Computed properties of Cs2InBiIBr5 (P1)

Cs2InBiIBr5 was modelled from K2InBiBr6 (R3) by replacing 16.7% of the Br by I in an ordered pattern, then replacing K by Cs.

Method
PBEsol: plane-wave DFT (our DFT code), gave the structure
HSE06: hybrid DFT (our DFT code), at the PBEsol geometry
DD-r2SCANH+SOC: dielectric-dependent hybrid DFT (our DFT code), at the PBEsol geometry

Computing times, on virtual CPUs of a shared Intel Xeon server
Method | k-points | One run
PBEsol (our DFT code) | 4×4×4 | 4 min on 1 CPU
MS-B86bl (VASP) | 4×4×4 | not given
r2SCAN (our DFT code) | 4×4×4 | 2.6 min on 1 CPU
HSE06 (our DFT code) | 2×3×2 | 3.2 min on 1 CPU
DD-r2SCANH+SOC (our DFT code) | 2×3×2 | 8.5 min on 4 CPUs
One run is the wall time to compute the 10-atom cell from scratch, at fixed geometry with those k-points, plus any analysis of its bands, orbitals and charges, which differs between methods. One run of DD-r2SCANH+SOC (our DFT code) leaves out the run for its permittivity.

The formation energy's elemental references include the Br2 molecule and the I2 molecule. DD-r2SCANH is a dielectric-dependent global hybrid on r2SCAN, whose share of exact exchange is 1/ε∞. By the cell's electronic permittivity in PBEsol, 1/ε∞ is 14.1%. A review of the runs doubts the band gap from DD-r2SCANH+SOC (our DFT code), as the k-mesh, or the interpolation on it, may be too coarse.

Structure
Triclinic, P1 (No. 1), with a = 8.201 Å, b = 8.211 Å, c = 8.265 Å, α = 61.3°, β = 60.7°, γ = 89.7°
Cs (0.964, 0.037, 0.064), (0.490, 0.531, 0.068)
I (0.992, 0.519, 0.101)
Br (0.878, 0.989, 0.665), (0.432, 0.107, 0.566), (0.529, 0.606, 0.540), (0.947, 0.480, 0.648), (0.413, 0.079, 0.073)
In (0.213, 0.808, 0.568)
Bi (0.696, 0.292, 0.602)

Properties
Property | Method and value
Band gap (eV) | PBEsol gives 0.75, HSE06 gives 1.15, DD-r2SCANH+SOC gives 0.37
Formation energy (eV/atom) | PBEsol gives −1.281
Volume per atom (Å³) | PBEsol gives 40.63
Harmonic-mean hole mass (m_e) | PBEsol gives 0.11
Highest TO phonon at Γ (cm⁻¹) | PBEsol gives 144

In PBEsol the gap is direct; the valence edge is mainly Br p and In s. The machine-learned potential PET-OMat-S disagrees on the volume per atom, giving 44.41 Å³.

Stability
At 0 K, PBEsol finds a vibration that is very soft or unstable. r2SCAN in our DFT code relaxes the crystal into a higher symmetry, or very nearly so.